Relaxed structures: HfZrVN3

In HfZrVN3, one Zr atom in 4 was replaced by Ti or W. All runs used one cell of 24 atoms, in which the atoms and the lattice relaxed.

HfZrVN3 (P3m1), relaxed in PBEsol (VASP) (doubtful):
{"group": "P3m1", "cell": {"a": 3.126, "c": 7.481}, "sites": [["Hf", "1a", 0, 0, 0.5138], ["N", "1a", 0, 0, 0.9787], ["N", "1b", "1/3", "2/3", 0.6794], ["N", "1c", "2/3", "1/3", 0.3396], ["V", "1c", "2/3", "1/3", 0.8353], ["Zr", "1b", "1/3", "2/3", 0.1532]]}

Ti substituting for Zr in HfZrVN3 (P3m1), 1 in 4, spin-polarized, relaxed in PBEsol (VASP) (doubtful):
{"group": "P3m1", "cell": {"a": 6.216, "c": 7.455}, "sites": [["Hf", "1b", "1/3", "2/3", 0.4799], ["Hf", "3d", 0.3334, 0.1667, 0.4911], ["N", "1a", 0, 0, 0.3256], ["N", "1b", "1/3", "2/3", 0.0272], ["N", "1c", "2/3", "1/3", 0.6635], ["N", "3d", 0.0002, 0.5001, 0.3173], ["N", "3d", 0.1656, 0.3313, 0.6647], ["N", "3d", 0.3255, 0.1627, 0.0126], ["Ti", "1a", 0, 0, 0.8417], ["V", "1c", "2/3", "1/3", 0.1835], ["V", "3d", 0.1524, 0.3048, 0.1592], ["Zr", "3d", 0.0006, 0.5003, 0.848]]}

W substituting for Zr in HfZrVN3 (P3m1), 1 in 4, spin-polarized, relaxed in PBEsol (VASP) (doubtful):
{"group": "P3m1", "cell": {"a": 6.225, "c": 7.466}, "sites": [["Hf", "1b", "1/3", "2/3", 0.4786], ["Hf", "3d", 0.3377, 0.1689, 0.489], ["N", "1a", 0, 0, 0.3255], ["N", "1b", "1/3", "2/3", 0.0221], ["N", "1c", "2/3", "1/3", 0.6659], ["N", "3d", 0.0049, 0.5025, 0.315], ["N", "3d", 0.1653, 0.3306, 0.6652], ["N", "3d", 0.3368, 0.1684, 0.016], ["V", "1c", "2/3", "1/3", 0.2015], ["V", "3d", 0.1496, 0.2993, 0.1534], ["W", "1a", 0, 0, 0.85], ["Zr", "3d", 0.5001, 0.0002, 0.8469]]}
